Relaxed structures: Ga4P3As

In Ga4P3As, every P atom was replaced by N or Sb. Each began in the structure of Ga4P3As, and the atoms and the lattice relaxed within its symmetry.

Ga4P3As (P3m1), relaxed in r2SCAN (our DFT code):
{"group": "P3m1", "cell": {"a": 3.879, "c": 12.799}, "sites": [["As", "1a", 0, 0, 0.4365], ["Ga", "1a", 0, 0, 0.2448], ["Ga", "1a", 0, 0, 0.7517], ["Ga", "1c", "2/3", "1/3", 0.5055], ["Ga", "1c", "2/3", "1/3", 0.9984], ["P", "1a", 0, 0, 0.937], ["P", "1c", "2/3", "1/3", 0.1839], ["P", "1c", "2/3", "1/3", 0.6903]]}

Ga4P3As (P3m1), relaxed in PBEsol (our DFT code):
{"group": "P3m1", "cell": {"a": 3.871, "c": 12.765}, "sites": [["As", "1a", 0, 0, 0.4364], ["Ga", "1a", 0, 0, 0.2445], ["Ga", "1a", 0, 0, 0.7517], ["Ga", "1c", "2/3", "1/3", 0.5057], ["Ga", "1c", "2/3", "1/3", 0.9983], ["P", "1a", 0, 0, 0.9371], ["P", "1c", "2/3", "1/3", 0.1838], ["P", "1c", "2/3", "1/3", 0.6906]]}

Ga4P3As (P3m1), relaxed in LDA (CP2K):
{"group": "P3m1", "cell": {"a": 3.844, "c": 12.69}, "sites": [["As", "1a", 0, 0, 0.4364], ["Ga", "1a", 0, 0, 0.2445], ["Ga", "1a", 0, 0, 0.7518], ["Ga", "1c", "2/3", "1/3", 0.5058], ["Ga", "1c", "2/3", "1/3", 0.9983], ["P", "1a", 0, 0, 0.937], ["P", "1c", "2/3", "1/3", 0.1836], ["P", "1c", "2/3", "1/3", 0.6905]]}

Ga4N3As (P3m1), relaxed in r2SCAN (our DFT code):
{"group": "P3m1", "cell": {"a": 3.36, "c": 11.279}, "sites": [["As", "1a", 0, 0, 0.4308], ["Ga", "1a", 0, 0, 0.2121], ["Ga", "1a", 0, 0, 0.7638], ["Ga", "1c", "2/3", "1/3", 0.5404], ["Ga", "1c", "2/3", "1/3", 0.9882], ["N", "1a", 0, 0, 0.9375], ["N", "1c", "2/3", "1/3", 0.1627], ["N", "1c", "2/3", "1/3", 0.7126]]}

Ga4N3As (P3m1), relaxed in LDA (CP2K):
{"group": "P3m1", "cell": {"a": 3.324, "c": 11.311}, "sites": [["As", "1a", 0, 0, 0.4294], ["Ga", "1a", 0, 0, 0.211], ["Ga", "1a", 0, 0, 0.7647], ["Ga", "1c", "2/3", "1/3", 0.5422], ["Ga", "1c", "2/3", "1/3", 0.9882], ["N", "1a", 0, 0, 0.9374], ["N", "1c", "2/3", "1/3", 0.162], ["N", "1c", "2/3", "1/3", 0.7131]]}

Ga4Sb3As (P3m1), relaxed in r2SCAN (our DFT code):
{"group": "P3m1", "cell": {"a": 4.245, "c": 14.003}, "sites": [["As", "1a", 0, 0, 0.4367], ["Ga", "1a", 0, 0, 0.26], ["Ga", "1a", 0, 0, 0.7472], ["Ga", "1c", "2/3", "1/3", 0.0035], ["Ga", "1c", "2/3", "1/3", 0.49], ["Sb", "1a", 0, 0, 0.9369], ["Sb", "1c", "2/3", "1/3", 0.193], ["Sb", "1c", "2/3", "1/3", 0.6807]]}

Ga4Sb3As (P3m1), relaxed in PBEsol (our DFT code):
{"group": "P3m1", "cell": {"a": 4.231, "c": 13.949}, "sites": [["As", "1a", 0, 0, 0.4371], ["Ga", "1a", 0, 0, 0.2601], ["Ga", "1a", 0, 0, 0.7471], ["Ga", "1c", "2/3", "1/3", 0.0035], ["Ga", "1c", "2/3", "1/3", 0.4897], ["Sb", "1a", 0, 0, 0.9368], ["Sb", "1c", "2/3", "1/3", 0.193], ["Sb", "1c", "2/3", "1/3", 0.6805]]}

Ga4Sb3As (P3m1), relaxed in LDA (CP2K):
{"group": "P3m1", "cell": {"a": 4.197, "c": 13.838}, "sites": [["As", "1a", 0, 0, 0.4371], ["Ga", "1a", 0, 0, 0.2599], ["Ga", "1a", 0, 0, 0.7471], ["Ga", "1c", "2/3", "1/3", 0.0034], ["Ga", "1c", "2/3", "1/3", 0.49], ["Sb", "1a", 0, 0, 0.9368], ["Sb", "1c", "2/3", "1/3", 0.193], ["Sb", "1c", "2/3", "1/3", 0.6807]]}
